Relaxed structures: InGa2AlP4

Shear strain was applied to InGa2AlP4 between [010] and [001]. The strain is the decrease of the right angle between them, in hundredths of a radian. Indices refer to the conventional cell of the ordered crystal (Cm). On the hexagonal axes of the simpler crystal in which Al and In aren't told apart, [001] is of the type <10-10> and [010] is of the type <11-20>. Only the atoms relaxed in the strained cells.

InGa2AlP4 (Cm), +1.5% shear strain between [010] and [001], relaxed in PBEsol (VASP):
8
Lattice="-3.9146 -0.0294 0 0.0508 6.7766 0 1.9318 -3.3858 -6.4623" pbc="T T T"
In 0.014 2.232 -6.445
P -1.978 -1.133 -4.053
P 0.004 2.239 -3.932
Ga 0.031 4.517 -3.272
Ga -1.951 1.108 -3.182
P 0.045 4.421 -0.92
P -1.932 1.203 -0.813
Al -3.893 2.239 -0.002

InGa2AlP4 (Cm), +3% shear strain between [010] and [001], relaxed in PBEsol (VASP):
8
Lattice="-3.9146 -0.0587 0 0.1016 6.7766 0 1.9063 -3.3711 -6.4623" pbc="T T T"
In 0.028 2.231 -6.445
P -1.998 -1.146 -4.054
P 0.008 2.24 -3.932
Ga 0.061 4.518 -3.273
Ga -1.945 1.094 -3.18
P 0.091 4.42 -0.92
P -1.907 1.187 -0.812
Al -3.871 2.209 -0.002

InGa2AlP4 (Cm), +4.5% shear strain between [010] and [001], relaxed in PBEsol (VASP):
8
Lattice="-3.9146 -0.0881 0 0.1525 6.7766 0 1.8808 -3.3564 -6.4623" pbc="T T T"
In 0.042 2.23 -6.444
P -2.019 -1.16 -4.055
P 0.012 2.241 -3.931
Ga 0.092 4.519 -3.273
Ga -1.94 1.079 -3.18
P 0.137 4.419 -0.921
P -1.881 1.171 -0.812
Al -3.85 2.179 -0.002
